Relaxed structures: SrW2O6

Films of SrW2O6 with (010) faces were cut to different thicknesses. Each has the bulk's composition, and bare surfaces. Indices refer to the conventional cell of the ordered crystal (C2/m). The in-plane lattice was held at the bulk's, and all atoms relaxed.

SrW2O6 (C2/m), relaxed in PBEsol (our DFT code):
{"group": "C2/m", "cell": {"a": 5.067, "b": 8.814, "c": 5.601, "beta": 94.37}, "sites": [["O", "4i", 0.132, 0.5, 0.2695], ["O", "8j", 0.186, 0.1852, 0.3098], ["Sr", "2a", 0, 0, 0], ["W", "4h", 0, 0.3552, 0.5]]}

SrW2O6 (C2/m), relaxed in r2SCAN (our DFT code):
{"group": "C2/m", "cell": {"a": 5.076, "b": 8.834, "c": 5.641, "beta": 94.4}, "sites": [["O", "4i", 0.1323, 0.5, 0.2712], ["O", "8j", 0.188, 0.1854, 0.3107], ["Sr", "2a", 0, 0, 0], ["W", "4h", 0, 0.3557, 0.5]]}

SrW2O6 (C2/m), relaxed in r2SCAN+rVV10 (our DFT code):
{"group": "C2/m", "cell": {"a": 5.061, "b": 8.814, "c": 5.601, "beta": 94.52}, "sites": [["O", "4i", 0.1315, 0.5, 0.2691], ["O", "8j", 0.1866, 0.1854, 0.3095], ["Sr", "2a", 0, 0, 0], ["W", "4h", 0, 0.3556, 0.5]]}

SrW2O6 (C2/m), relaxed in LDA (SIESTA):
{"group": "C2/m", "cell": {"a": 5.034, "b": 8.751, "c": 5.523, "beta": 94.43}, "sites": [["O", "4i", 0.1287, 0.5, 0.2655], ["O", "8j", 0.1828, 0.1852, 0.3088], ["Sr", "2a", 0, 0, 0], ["W", "4h", 0, 0.3548, 0.5]]}

The (010) surface of SrW2O6 (C2/m), 4.4 Å film, relaxed in HSE06 (our DFT code):
9
Lattice="5.6495 0.0105 0 -0.378 5.0612 0 0 0 16.2649" pbc="T T F"
O 3.978 1.15 6.212
O 1.293 3.921 6.212
W 2.825 0.005 6.886
O 1.747 1.05 8.132
Sr -0.189 2.531 8.132
O 3.524 4.022 8.132
W 2.825 0.005 9.379
O 3.978 1.15 10.053
O 1.293 3.921 10.053

The (010) surface of SrW2O6 (C2/m), 4.4 Å film, relaxed in PBEsol (our DFT code):
9
Lattice="5.6012 -0.0009 0 -0.385 5.0521 0 0 0 16.2649" pbc="T T F"
O 3.963 1.151 6.205
O 1.253 3.9 6.205
W 2.801 0 6.884
O 1.724 1.051 8.132
Sr -0.192 2.526 8.132
O 3.492 4 8.132
W 2.801 0 9.381
O 3.963 1.151 10.06
O 1.253 3.9 10.06

The (010) surface of SrW2O6 (C2/m), 4.4 Å film, relaxed in r2SCAN (our DFT code):
9
Lattice="5.6411 -0.0022 0 -0.3889 5.0614 0 0 0 16.2649" pbc="T T F"
O 3.984 1.15 6.214
O 1.269 3.909 6.214
W 2.821 -0.001 6.885
O 1.74 1.054 8.132
Sr -0.194 2.531 8.132
O 3.512 4.005 8.132
W 2.821 -0.001 9.379
O 3.984 1.15 10.051
O 1.269 3.909 10.051

The (010) surface of SrW2O6 (C2/m), 4.4 Å film, relaxed in r2SCAN+rVV10 (our DFT code):
9
Lattice="5.6014 -0.0081 0 -0.3915 5.0465 0 0 0 16.2649" pbc="T T F"
O 3.966 1.146 6.218
O 1.243 3.892 6.218
W 2.801 -0.004 6.886
O 1.726 1.054 8.132
Sr -0.196 2.523 8.132
O 3.484 3.985 8.132
W 2.801 -0.004 9.379
O 3.966 1.146 10.047
O 1.243 3.892 10.047

The (010) surface of SrW2O6 (C2/m), 4.4 Å film, relaxed in LDA (SIESTA):
9
Lattice="5.5227 -0.005 0 -0.3833 5.0203 0 0 0 16.2649" pbc="T T F"
O 3.942 1.145 6.233
O 1.197 3.87 6.233
W 2.761 -0.002 6.892
O 1.709 1.062 8.132
Sr -0.192 2.51 8.132
O 3.43 3.954 8.132
W 2.761 -0.002 9.373
O 3.942 1.145 10.032
O 1.197 3.87 10.032

The (010) surface of SrW2O6 (C2/m), 8.8 Å film, relaxed in HSE06 (our DFT code):
18
Lattice="5.6495 0.0105 0 -0.378 5.0612 0 0 0 20.6723" pbc="T T F"
O 3.759 1.29 6.22
O 1.512 3.782 6.22
W 2.825 0.005 6.976
Sr -0.189 2.531 7.855
O 1.536 0.785 8.158
O 3.735 4.287 8.158
W 2.825 0.005 9.495
O 3.789 1.586 9.715
O 1.482 3.485 9.715
O 1.671 0.955 10.958
O 3.6 4.117 10.958
W 2.636 2.536 11.177
O 3.924 1.756 12.514
O 1.347 3.315 12.514
Sr 0 0 12.817
W 2.636 2.536 13.696
O 1.701 1.252 14.453
O 3.57 3.82 14.453

The (010) surface of SrW2O6 (C2/m), 8.8 Å film, relaxed in PBEsol (our DFT code):
18
Lattice="5.6012 -0.0009 0 -0.385 5.0521 0 0 0 20.6723" pbc="T T F"
O 3.736 1.302 6.227
O 1.481 3.75 6.227
W 2.801 0 6.985
Sr -0.192 2.526 7.832
O 1.5 0.775 8.171
O 3.716 4.276 8.171
W 2.801 0 9.509
O 3.765 1.599 9.712
O 1.451 3.453 9.712
O 1.643 0.927 10.96
O 3.573 4.125 10.96
W 2.608 2.526 11.164
O 3.909 1.75 12.501
O 1.307 3.301 12.501
Sr 0 0 12.84
W 2.608 2.526 13.688
O 1.673 1.223 14.445
O 3.543 3.828 14.445

The (010) surface of SrW2O6 (C2/m), 8.8 Å film, relaxed in r2SCAN (our DFT code):
18
Lattice="5.6411 -0.0022 0 -0.3889 5.0614 0 0 0 20.6723" pbc="T T F"
O 3.748 1.301 6.219
O 1.504 3.758 6.219
W 2.821 -0.001 6.975
Sr -0.194 2.531 7.843
O 1.515 0.772 8.158
O 3.737 4.287 8.158
W 2.821 -0.001 9.497
O 3.785 1.592 9.713
O 1.467 3.467 9.713
O 1.662 0.936 10.959
O 3.591 4.123 10.959
W 2.626 2.53 11.175
O 3.932 1.756 12.514
O 1.32 3.303 12.514
Sr 0 0 12.83
W 2.626 2.53 13.697
O 1.698 1.228 14.453
O 3.554 3.832 14.453

The (010) surface of SrW2O6 (C2/m), 8.8 Å film, relaxed in r2SCAN+rVV10 (our DFT code):
18
Lattice="5.6014 -0.0081 0 -0.3915 5.0465 0 0 0 20.6723" pbc="T T F"
O 3.718 1.306 6.227
O 1.491 3.733 6.227
W 2.801 -0.004 6.981
Sr -0.196 2.523 7.85
O 1.491 0.76 8.166
O 3.719 4.278 8.166
W 2.801 -0.004 9.5
O 3.763 1.592 9.711
O 1.447 3.447 9.711
O 1.643 0.923 10.961
O 3.567 4.115 10.961
W 2.605 2.519 11.172
O 3.915 1.755 12.506
O 1.295 3.283 12.506
Sr 0 0 12.822
W 2.605 2.519 13.691
O 1.687 1.21 14.446
O 3.523 3.829 14.446

The (010) surface of SrW2O6 (C2/m), 8.8 Å film, relaxed in LDA (SIESTA):
18
Lattice="5.5227 -0.005 0 -0.3833 5.0203 0 0 0 20.6723" pbc="T T F"
O 3.674 1.323 6.265
O 1.466 3.692 6.265
W 2.761 -0.002 7.01
Sr -0.192 2.51 7.856
O 1.454 0.746 8.199
O 3.686 4.27 8.199
W 2.761 -0.002 9.52
O 3.716 1.604 9.71
O 1.424 3.412 9.71
O 1.615 0.902 10.962
O 3.524 4.114 10.962
W 2.57 2.508 11.153
O 3.877 1.759 12.474
O 1.262 3.256 12.474
Sr 0 0 12.817
W 2.57 2.508 13.662
O 1.657 1.182 14.408
O 3.482 3.833 14.408

The (010) surface of SrW2O6 (C2/m), 13.2 Å film, relaxed in HSE06 (our DFT code):
27
Lattice="5.6495 0.0105 0 -0.378 5.0612 0 0 0 25.0796" pbc="T T F"
O 3.769 1.288 6.216
O 1.502 3.783 6.216
W 2.825 0.005 6.963
Sr -0.189 2.531 7.871
O 1.54 0.791 8.152
O 3.731 4.28 8.152
W 2.825 0.005 9.481
O 3.798 1.574 9.757
O 1.473 3.498 9.757
O 1.696 0.959 10.939
O 3.576 4.113 10.939
W 2.636 2.536 11.268
Sr 0 0 12.54
O 3.962 1.865 12.54
O 1.309 3.206 12.54
W 2.636 2.536 13.812
O 1.696 0.959 14.14
O 3.576 4.113 14.14
O 3.798 1.574 15.323
O 1.473 3.498 15.323
W 2.825 0.005 15.598
O 1.54 0.791 16.928
O 3.731 4.28 16.928
Sr -0.189 2.531 17.208
W 2.825 0.005 18.116
O 3.769 1.288 18.863
O 1.502 3.783 18.863

The (010) surface of SrW2O6 (C2/m), 13.2 Å film, relaxed in PBEsol (our DFT code):
27
Lattice="5.6012 -0.0009 0 -0.385 5.0521 0 0 0 25.0796" pbc="T T F"
O 3.742 1.302 6.218
O 1.474 3.75 6.218
W 2.801 0 6.967
Sr -0.192 2.526 7.853
O 1.505 0.782 8.157
O 3.712 4.269 8.157
W 2.801 0 9.49
O 3.773 1.585 9.756
O 1.443 3.466 9.756
O 1.67 0.932 10.941
O 3.547 4.119 10.941
W 2.608 2.526 11.261
Sr 0 0 12.54
O 3.948 1.858 12.54
O 1.269 3.193 12.54
W 2.608 2.526 13.818
O 1.67 0.932 14.138
O 3.547 4.119 14.138
O 3.773 1.585 15.324
O 1.443 3.466 15.324
W 2.801 0 15.59
O 1.505 0.782 16.923
O 3.712 4.269 16.923
Sr -0.192 2.526 17.226
W 2.801 0 18.112
O 3.742 1.302 18.862
O 1.474 3.75 18.862

The (010) surface of SrW2O6 (C2/m), 13.2 Å film, relaxed in r2SCAN (our DFT code):
27
Lattice="5.6411 -0.0022 0 -0.3889 5.0614 0 0 0 25.0796" pbc="T T F"
O 3.758 1.3 6.207
O 1.495 3.759 6.207
W 2.821 -0.001 6.953
Sr -0.194 2.531 7.855
O 1.52 0.78 8.141
O 3.732 4.279 8.141
W 2.821 -0.001 9.473
O 3.795 1.577 9.749
O 1.457 3.482 9.749
O 1.687 0.943 10.934
O 3.565 4.116 10.934
W 2.626 2.53 11.265
Sr 0 0 12.54
O 3.966 1.86 12.54
O 1.286 3.199 12.54
W 2.626 2.53 13.815
O 1.687 0.943 14.146
O 3.565 4.116 14.146
O 3.795 1.577 15.33
O 1.457 3.482 15.33
W 2.821 -0.001 15.606
O 1.52 0.78 16.938
O 3.732 4.279 16.938
Sr -0.194 2.531 17.224
W 2.821 -0.001 18.126
O 3.758 1.3 18.873
O 1.495 3.759 18.873

The (010) surface of SrW2O6 (C2/m), 13.2 Å film, relaxed in r2SCAN+rVV10 (our DFT code):
27
Lattice="5.6014 -0.0081 0 -0.3915 5.0465 0 0 0 25.0796" pbc="T T F"
O 3.726 1.306 6.219
O 1.483 3.733 6.219
W 2.801 -0.004 6.963
Sr -0.196 2.523 7.872
O 1.496 0.767 8.152
O 3.714 4.271 8.152
W 2.801 -0.004 9.481
O 3.773 1.577 9.754
O 1.437 3.461 9.754
O 1.669 0.932 10.937
O 3.541 4.107 10.937
W 2.605 2.519 11.266
Sr 0 0 12.54
O 3.947 1.854 12.54
O 1.263 3.184 12.54
W 2.605 2.519 13.814
O 1.669 0.932 14.142
O 3.541 4.107 14.142
O 3.773 1.577 15.326
O 1.437 3.461 15.326
W 2.801 -0.004 15.599
O 1.496 0.767 16.927
O 3.714 4.271 16.927
Sr -0.196 2.523 17.208
W 2.801 -0.004 18.117
O 3.726 1.306 18.861
O 1.483 3.733 18.861

The (010) surface of SrW2O6 (C2/m), 13.2 Å film, relaxed in LDA (SIESTA):
27
Lattice="5.5227 -0.005 0 -0.3833 5.0203 0 0 0 25.0796" pbc="T T F"
O 3.68 1.325 6.272
O 1.459 3.691 6.272
W 2.761 -0.002 7.006
Sr -0.192 2.51 7.897
O 1.457 0.75 8.198
O 3.682 4.265 8.198
W 2.761 -0.002 9.515
O 3.722 1.591 9.773
O 1.417 3.424 9.773
O 1.64 0.91 10.955
O 3.499 4.106 10.955
W 2.57 2.508 11.266
Sr 0 0 12.54
O 3.909 1.856 12.54
O 1.23 3.16 12.54
W 2.57 2.508 13.813
O 1.64 0.91 14.125
O 3.499 4.106 14.125
O 3.722 1.591 15.307
O 1.417 3.424 15.307
W 2.761 -0.002 15.565
O 1.457 0.75 16.881
O 3.682 4.265 16.881
Sr -0.192 2.51 17.183
W 2.761 -0.002 18.074
O 3.68 1.325 18.808
O 1.459 3.691 18.808

The (010) surface of SrW2O6 (C2/m), 17.6 Å film, relaxed in HSE06 (our DFT code):
36
Lattice="5.6495 0.0105 0 -0.378 5.0612 0 0 0 29.487" pbc="T T F"
O 3.767 1.288 6.217
O 1.504 3.784 6.217
W 2.825 0.005 6.967
Sr -0.189 2.531 7.877
O 1.54 0.79 8.156
O 3.731 4.282 8.156
W 2.825 0.005 9.485
O 3.798 1.575 9.758
O 1.474 3.497 9.758
O 1.695 0.957 10.943
O 3.577 4.114 10.943
W 2.636 2.536 11.265
O 3.963 1.864 12.54
O 1.308 3.208 12.54
Sr 0 0 12.555
W 2.636 2.536 13.809
O 1.689 0.968 14.177
O 3.583 4.103 14.177
O 3.772 1.573 15.31
O 1.5 3.499 15.31
W 2.825 0.005 15.678
O 1.497 0.677 16.947
Sr -0.189 2.531 16.932
O 3.774 4.394 16.947
W 2.825 0.005 18.222
O 3.766 1.584 18.544
O 1.506 3.488 18.544
O 1.663 0.966 19.729
O 3.609 4.106 19.729
W 2.636 2.536 20.002
O 3.92 1.751 21.331
O 1.351 3.32 21.331
Sr 0 0 21.61
W 2.636 2.536 22.52
O 1.693 1.253 23.27
O 3.578 3.818 23.27

The (010) surface of SrW2O6 (C2/m), 17.6 Å film, relaxed in PBEsol (our DFT code):
36
Lattice="5.6012 -0.0009 0 -0.385 5.0521 0 0 0 29.487" pbc="T T F"
O 3.741 1.302 6.218
O 1.476 3.75 6.218
W 2.801 0 6.969
Sr -0.192 2.526 7.854
O 1.504 0.78 8.158
O 3.712 4.271 8.158
W 2.801 0 9.493
O 3.772 1.588 9.751
O 1.445 3.464 9.751
O 1.669 0.929 10.945
O 3.547 4.122 10.945
W 2.608 2.526 11.253
O 3.949 1.858 12.534
O 1.267 3.193 12.534
Sr 0 0 12.563
W 2.608 2.526 13.808
O 1.662 0.945 14.179
O 3.554 4.106 14.179
O 3.747 1.58 15.308
O 1.47 3.471 15.308
W 2.801 0 15.679
Sr -0.192 2.526 16.924
O 1.46 0.667 16.953
O 3.756 4.384 16.953
W 2.801 0 18.234
O 3.74 1.596 18.542
O 1.476 3.455 18.542
O 1.637 0.938 19.736
O 3.579 4.114 19.736
W 2.608 2.526 19.994
O 3.905 1.745 21.329
O 1.311 3.306 21.329
Sr 0 0 21.633
W 2.608 2.526 22.518
O 1.668 1.223 23.269
O 3.548 3.828 23.269

The (010) surface of SrW2O6 (C2/m), 17.6 Å film, relaxed in r2SCAN (our DFT code):
36
Lattice="5.6411 -0.0022 0 -0.3889 5.0614 0 0 0 29.487" pbc="T T F"
O 3.756 1.3 6.202
O 1.496 3.759 6.202
W 2.821 -0.001 6.95
Sr -0.194 2.531 7.851
O 1.52 0.779 8.138
O 3.732 4.28 8.138
W 2.821 -0.001 9.471
O 3.794 1.579 9.741
O 1.458 3.48 9.741
O 1.687 0.941 10.932
O 3.565 4.119 10.932
W 2.626 2.53 11.253
O 3.967 1.859 12.531
O 1.285 3.2 12.531
Sr 0 0 12.552
W 2.626 2.53 13.803
O 1.678 0.955 14.178
O 3.574 4.104 14.178
O 3.768 1.574 15.309
O 1.484 3.486 15.309
W 2.821 -0.001 15.684
Sr -0.194 2.531 16.935
O 1.479 0.67 16.956
O 3.773 4.389 16.956
W 2.821 -0.001 18.234
O 3.76 1.588 18.555
O 1.492 3.471 18.555
O 1.653 0.949 19.746
O 3.6 4.11 19.746
W 2.626 2.53 20.016
O 3.927 1.749 21.349
O 1.325 3.31 21.349
Sr 0 0 21.636
W 2.626 2.53 22.537
O 1.69 1.228 23.285
O 3.562 3.831 23.285

The (010) surface of SrW2O6 (C2/m), 17.6 Å film, relaxed in r2SCAN+rVV10 (our DFT code):
36
Lattice="5.6014 -0.0081 0 -0.3915 5.0465 0 0 0 29.487" pbc="T T F"
O 3.726 1.305 6.22
O 1.484 3.733 6.22
W 2.801 -0.004 6.965
Sr -0.196 2.523 7.87
O 1.495 0.766 8.154
O 3.715 4.272 8.154
W 2.801 -0.004 9.483
O 3.771 1.579 9.75
O 1.439 3.459 9.75
O 1.668 0.929 10.941
O 3.542 4.11 10.941
W 2.605 2.519 11.259
O 3.949 1.854 12.536
O 1.261 3.185 12.536
Sr 0 0 12.56
W 2.605 2.519 13.805
O 1.659 0.944 14.181
O 3.551 4.094 14.181
O 3.747 1.571 15.306
O 1.463 3.467 15.306
W 2.801 -0.004 15.682
Sr -0.196 2.523 16.927
O 1.457 0.661 16.951
O 3.753 4.377 16.951
W 2.801 -0.004 18.228
O 3.738 1.586 18.546
O 1.472 3.452 18.546
O 1.634 0.936 19.737
O 3.575 4.103 19.737
W 2.605 2.519 20.004
O 3.91 1.749 21.333
O 1.3 3.289 21.333
Sr 0 0 21.617
W 2.605 2.519 22.522
O 1.68 1.21 23.267
O 3.53 3.829 23.267

The (010) surface of SrW2O6 (C2/m), 17.6 Å film, relaxed in LDA (SIESTA):
36
Lattice="5.5227 -0.005 0 -0.3833 5.0203 0 0 0 29.487" pbc="T T F"
O 3.679 1.325 6.29
O 1.46 3.69 6.29
W 2.761 -0.002 7.025
Sr -0.192 2.51 7.91
O 1.456 0.749 8.217
O 3.683 4.267 8.217
W 2.761 -0.002 9.534
O 3.72 1.594 9.783
O 1.419 3.421 9.783
O 1.64 0.905 10.976
O 3.499 4.11 10.976
W 2.57 2.508 11.273
O 3.912 1.857 12.549
O 1.227 3.158 12.549
Sr 0 0 12.584
W 2.57 2.508 13.817
O 1.633 0.922 14.185
O 3.506 4.093 14.185
O 3.698 1.583 15.302
O 1.442 3.433 15.302
W 2.761 -0.002 15.67
O 1.419 0.648 16.938
Sr -0.192 2.51 16.903
O 3.72 4.367 16.938
W 2.761 -0.002 18.214
O 3.691 1.6 18.511
O 1.449 3.416 18.511
O 1.611 0.911 19.704
O 3.528 4.104 19.704
W 2.57 2.508 19.953
O 3.875 1.757 21.27
O 1.265 3.259 21.27
Sr 0 0 21.577
W 2.57 2.508 22.462
O 1.652 1.18 23.197
O 3.487 3.835 23.197
